Relaxed structures: Hf3PtSe8

In Hf3PtSe8, every Hf atom was replaced by Ti or Zr. Each began in the structure of Hf3PtSe8, and the atoms and the lattice relaxed within its symmetry.

Hf3PtSe8 (P-3m1), relaxed in BEEF-vdW (VASP):
{"group": "P-3m1", "cell": {"a": 3.776, "c": 26.188}, "sites": [["Hf", "1b", 0, 0, 0.5], ["Hf", "2c", 0, 0, 0.2445], ["Pt", "1a", 0, 0, 0], ["Se", "2d", "1/3", "2/3", 0.0505], ["Se", "2d", "1/3", "2/3", 0.3047], ["Se", "2d", "1/3", "2/3", 0.5603], ["Se", "2d", "1/3", "2/3", 0.8158]]}

Ti3PtSe8 (P-3m1), relaxed in rVV10 (our DFT code):
{"group": "P-3m1", "cell": {"a": 3.645, "c": 23.57}, "sites": [["Pt", "1a", 0, 0, 0], ["Se", "2d", "1/3", "2/3", 0.0599], ["Se", "2d", "1/3", "2/3", 0.3107], ["Se", "2d", "1/3", "2/3", 0.5646], ["Se", "2d", "1/3", "2/3", 0.8187], ["Ti", "1b", 0, 0, 0.5], ["Ti", "2c", 0, 0, 0.2461]]}

Ti3PtSe8 (P-3m1), relaxed in BEEF-vdW (VASP) (doubtful: it relaxed to a cell whose proportions differ from the given one's by over 8%):
{"group": "P-3m1", "cell": {"a": 3.623, "c": 25.776}, "sites": [["Pt", "1a", 0, 0, 0], ["Se", "2d", "1/3", "2/3", 0.0546], ["Se", "2d", "1/3", "2/3", 0.308], ["Se", "2d", "1/3", "2/3", 0.5591], ["Se", "2d", "1/3", "2/3", 0.8102], ["Ti", "1b", 0, 0, 0.5], ["Ti", "2c", 0, 0, 0.2489]]}

Ti3PtSe8 (P-3m1), relaxed in HSE06+D3(BJ) (our DFT code):
{"group": "P-3m1", "cell": {"a": 3.54, "c": 22.529}, "sites": [["Pt", "1a", 0, 0, 0], ["Se", "2d", "1/3", "2/3", 0.0607], ["Se", "2d", "1/3", "2/3", 0.3119], ["Se", "2d", "1/3", "2/3", 0.5664], ["Se", "2d", "1/3", "2/3", 0.8209], ["Ti", "1b", 0, 0, 0.5], ["Ti", "2c", 0, 0, 0.2455]]}

Zr3PtSe8 (P-3m1), relaxed in r2SCAN+D3(BJ) (our DFT code):
{"group": "P-3m1", "cell": {"a": 3.762, "c": 23.914}, "sites": [["Pt", "1a", 0, 0, 0], ["Se", "2d", "1/3", "2/3", 0.0534], ["Se", "2d", "1/3", "2/3", 0.3073], ["Se", "2d", "1/3", "2/3", 0.566], ["Se", "2d", "1/3", "2/3", 0.8247], ["Zr", "1b", 0, 0, 0.5], ["Zr", "2c", 0, 0, 0.2413]]}

Zr3PtSe8 (P-3m1), relaxed in rVV10 (our DFT code):
{"group": "P-3m1", "cell": {"a": 3.812, "c": 23.88}, "sites": [["Pt", "1a", 0, 0, 0], ["Se", "2d", "1/3", "2/3", 0.0553], ["Se", "2d", "1/3", "2/3", 0.3084], ["Se", "2d", "1/3", "2/3", 0.5671], ["Se", "2d", "1/3", "2/3", 0.826], ["Zr", "1b", 0, 0, 0.5], ["Zr", "2c", 0, 0, 0.2414]]}

Zr3PtSe8 (P-3m1), relaxed in BEEF-vdW (VASP):
{"group": "P-3m1", "cell": {"a": 3.801, "c": 25.985}, "sites": [["Pt", "1a", 0, 0, 0], ["Se", "2d", "1/3", "2/3", 0.0504], ["Se", "2d", "1/3", "2/3", 0.3039], ["Se", "2d", "1/3", "2/3", 0.5613], ["Se", "2d", "1/3", "2/3", 0.8188], ["Zr", "1b", 0, 0, 0.5], ["Zr", "2c", 0, 0, 0.2425]]}

Zr3PtSe8 (P-3m1), relaxed in HSE06+D3(BJ) (our DFT code):
{"group": "P-3m1", "cell": {"a": 3.705, "c": 22.905}, "sites": [["Pt", "1a", 0, 0, 0], ["Se", "2d", "1/3", "2/3", 0.0556], ["Se", "2d", "1/3", "2/3", 0.3095], ["Se", "2d", "1/3", "2/3", 0.5692], ["Se", "2d", "1/3", "2/3", 0.829], ["Zr", "1b", 0, 0, 0.5], ["Zr", "2c", 0, 0, 0.2404]]}

Ti3PtSe8 (P-3m1), held on the lattice of Hf3PtSe8, relaxed in r2SCAN+D3(BJ) (our DFT code):
{"group": "P-3m1", "cell": {"a": 3.737, "c": 24.114}, "sites": [["Pt", "1a", 0, 0, 0], ["Se", "2d", "1/3", "2/3", 0.0539], ["Se", "2d", "1/3", "2/3", 0.3045], ["Se", "2d", "1/3", "2/3", 0.56], ["Se", "2d", "1/3", "2/3", 0.8155], ["Ti", "1b", 0, 0, 0.5], ["Ti", "2c", 0, 0, 0.2446]]}

Ti3PtSe8 (P-3m1), held on the lattice of Hf3PtSe8, relaxed in rVV10 (our DFT code):
{"group": "P-3m1", "cell": {"a": 3.792, "c": 24.053}, "sites": [["Pt", "1a", 0, 0, 0], ["Se", "2d", "1/3", "2/3", 0.0558], ["Se", "2d", "1/3", "2/3", 0.3052], ["Se", "2d", "1/3", "2/3", 0.5612], ["Se", "2d", "1/3", "2/3", 0.8174], ["Ti", "1b", 0, 0, 0.5], ["Ti", "2c", 0, 0, 0.2441]]}

Ti3PtSe8 (P-3m1), held on the lattice of Hf3PtSe8, relaxed in BEEF-vdW (VASP):
{"group": "P-3m1", "cell": {"a": 3.775, "c": 26.189}, "sites": [["Pt", "1a", 0, 0, 0], ["Se", "2d", "1/3", "2/3", 0.0506], ["Se", "2d", "1/3", "2/3", 0.3026], ["Se", "2d", "1/3", "2/3", 0.5558], ["Se", "2d", "1/3", "2/3", 0.8091], ["Ti", "1b", 0, 0, 0.5], ["Ti", "2c", 0, 0, 0.2467]]}

Ti3PtSe8 (P-3m1), held on the lattice of Hf3PtSe8, relaxed in HSE06+D3(BJ) (our DFT code):
{"group": "P-3m1", "cell": {"a": 3.694, "c": 23.097}, "sites": [["Pt", "1a", 0, 0, 0], ["Se", "2d", "1/3", "2/3", 0.056], ["Se", "2d", "1/3", "2/3", 0.306], ["Se", "2d", "1/3", "2/3", 0.5626], ["Se", "2d", "1/3", "2/3", 0.8192], ["Ti", "1b", 0, 0, 0.5], ["Ti", "2c", 0, 0, 0.2434]]}
